Relaxed structures: Pt3Ag2Cu2

In Pt3Ag2Cu2, a fraction x of the Pt atoms was replaced by Ru. Every composition used one cell of 14 atoms with 6 of these sites, and the atoms and the lattice relaxed.

Pt3Ag2Cu2 (P-1), relaxed in PBEsol:
{"group": "P-1", "cell": {"a": 2.753, "b": 4.716, "c": 8.187, "alpha": 85.69, "beta": 89.9, "gamma": 73.05}, "sites": [["Ag", "2i", 0.3614, 0.2764, 0.9312], ["Cu", "2i", 0.0724, 0.8553, 0.7761], ["Pt", "1f", 0.5, 0, 0.5], ["Pt", "2i", 0.2158, 0.5687, 0.3544]]}

RuPt5Ag4Cu4 (P1), relaxed in r2SCAN:
14
Lattice="-4.5405 1.3914 -0.0466 -0.0129 5.5232 -0.0037 0.7464 -2.7578 -8.2015" pbc="T T T"
Ag -2.597 0.003 -7.665
Ag -2.612 2.769 -7.677
Cu -0.092 2.765 -6.353
Cu -0.08 0.006 -6.342
Pt -2.11 1.389 -5.314
Pt -2.112 4.142 -5.306
Pt 0.341 1.377 -4.057
Pt -4.179 5.546 -4.077
Ru -1.691 0.003 -3.063
Pt -1.71 2.774 -2.942
Cu -3.695 1.379 -1.87
Cu -3.693 4.165 -1.866
Ag -1.205 1.376 -0.616
Ag -1.22 4.165 -0.614

RuPt5Ag4Cu4 (P1), relaxed in HSE06:
14
Lattice="-4.5505 1.3966 -0.0294 -0.0205 5.5189 -0.0066 0.7846 -2.7524 -8.2842" pbc="T T T"
Ag -2.563 0.007 -7.701
Ag -2.583 2.772 -7.718
Cu -0.061 0.011 -6.394
Cu -0.079 2.764 -6.41
Pt -2.104 1.391 -5.333
Pt -2.11 4.142 -5.325
Pt 0.351 1.377 -4.093
Pt -4.181 5.55 -4.094
Ru -1.665 0.007 -3.134
Pt -1.702 2.778 -2.992
Cu -3.688 1.393 -1.878
Cu -3.693 4.162 -1.878
Ag -1.209 1.381 -0.647
Ag -1.228 4.167 -0.648

Ru3Pt3Ag4Cu4 (P-1), relaxed in r2SCAN:
{"group": "P-1", "cell": {"a": 4.749, "b": 5.521, "c": 8.621, "alpha": 71.7, "beta": 80.04, "gamma": 71.58}, "sites": [["Ag", "2i", 0.2739, 0.2181, 0.9292], ["Ag", "2i", 0.2808, 0.7229, 0.9247], ["Cu", "2i", 0.1499, 0.852, 0.227], ["Cu", "2i", 0.1505, 0.3479, 0.2273], ["Pt", "1b", 0, 0, 0.5], ["Pt", "2i", 0.4305, 0.5683, 0.6404], ["Ru", "1g", 0, 0.5, 0.5], ["Ru", "2i", 0.42, 0.085, 0.6248]]}

Ru3Pt3Ag4Cu4 (P-1), relaxed in HSE06:
{"group": "P-1", "cell": {"a": 4.758, "b": 5.522, "c": 8.697, "alpha": 72.04, "beta": 79.83, "gamma": 71.14}, "sites": [["Ag", "2i", 0.2756, 0.2202, 0.9258], ["Ag", "2i", 0.2815, 0.7255, 0.9213], ["Cu", "2i", 0.1526, 0.8494, 0.2276], ["Cu", "2i", 0.1534, 0.3456, 0.2278], ["Pt", "1b", 0, 0, 0.5], ["Pt", "2i", 0.4274, 0.5706, 0.638], ["Ru", "1g", 0, 0.5, 0.5], ["Ru", "2i", 0.4139, 0.0914, 0.6192]]}

Ru5PtAg4Cu4 (P-1), relaxed in r2SCAN:
{"group": "P-1", "cell": {"a": 4.686, "b": 5.461, "c": 8.648, "alpha": 71.6, "beta": 89.23, "gamma": 72.97}, "sites": [["Ag", "2i", 0.2781, 0.6439, 0.0736], ["Ag", "2i", 0.2793, 0.1421, 0.0766], ["Cu", "2i", 0.1512, 0.5732, 0.7722], ["Cu", "2i", 0.1526, 0.0772, 0.7725], ["Pt", "1b", 0, 0, 0.5], ["Ru", "1g", 0, 0.5, 0.5], ["Ru", "2i", 0.425, 0.2111, 0.374], ["Ru", "2i", 0.4293, 0.7024, 0.3721]]}

Ru5PtAg4Cu4 (P-1), relaxed in HSE06:
{"group": "P-1", "cell": {"a": 4.702, "b": 5.462, "c": 8.703, "alpha": 71.74, "beta": 79.99, "gamma": 72.83}, "sites": [["Ag", "2i", 0.2787, 0.7189, 0.9243], ["Ag", "2i", 0.2799, 0.2205, 0.9205], ["Cu", "2i", 0.1553, 0.3439, 0.2281], ["Cu", "2i", 0.1579, 0.8474, 0.2281], ["Pt", "1g", 0, 0.5, 0.5], ["Ru", "1b", 0, 0, 0.5], ["Ru", "2i", 0.4183, 0.5912, 0.6202], ["Ru", "2i", 0.4208, 0.0766, 0.6245]]}

Ru3Ag2Cu2 (P-1), relaxed in PBEsol:
{"group": "P-1", "cell": {"a": 2.696, "b": 4.626, "c": 8.178, "alpha": 84.81, "beta": 89.92, "gamma": 73.09}, "sites": [["Ag", "2i", 0.3594, 0.2802, 0.9243], ["Cu", "2i", 0.0732, 0.8515, 0.7721], ["Ru", "1f", 0.5, 0, 0.5], ["Ru", "2i", 0.2139, 0.5723, 0.3728]]}
